Crystal record: Ag2Cu3NiSn2 (Pm)

The starting structure is that of Ag3Sn (Pmmn), with 1/2 of the Ag replaced by Cu and 1/6 of the Ag replaced by Ni in one ordered arrangement.

How was it computed?
PBE: plane-wave DFT (VASP), gave the structure
PET-OMat-S: machine-learned potential, relaxed for itself

Computing times, on virtual CPUs of a shared server
Method | k-points | One run
PBE (VASP) | 7×8×6 | 2.6 min on 4 CPUs
PET-OMat-S | n/a | under 1 s on 1 CPU
One run is the wall time to compute the 8-atom cell from scratch, at fixed geometry with those k-points, plus any analysis of its bands, orbitals and charges, which differs between methods.

The density of states is a broadened average over interpolated bands, and can be 20% or more from the value at the Fermi level itself. The properties listed below are for a state with no moment on Ni.

What does the calculation predict?
Property | PBE | PET-OMat-S
Formation energy (eV/atom) | 0.026 | 0.023
Volume per atom (Å³) | 15.94 | 15.81
Bulk modulus (GPa) | n/a | 98
Density of states at E_F (states/eV per atom) | 0.34 | n/a

It has no band gap in PBE.

What is known of its stability?
At 0 K, PET-OMat-S finds no imaginary vibration in a supercell of 64 atoms. In PBE it is unstable against its elements.

Where are the atoms?
The crystal is monoclinic (Pm). Its primitive cell in extended XYZ format, in Å:
8
Lattice="5.0248 0 -0.0006 0 4.4599 0 -0.225 0 5.6919" pbc="T T T"
Ni 1.431 2.23 5.617
Cu 3.386 0 2.834
Cu 0.47 0 4.336
Cu 4.147 2.23 4.291
Ag 0.828 0 1.443
Ag 4.109 2.23 1.399
Sn 2.977 0 5.519
Sn 1.626 2.23 3.018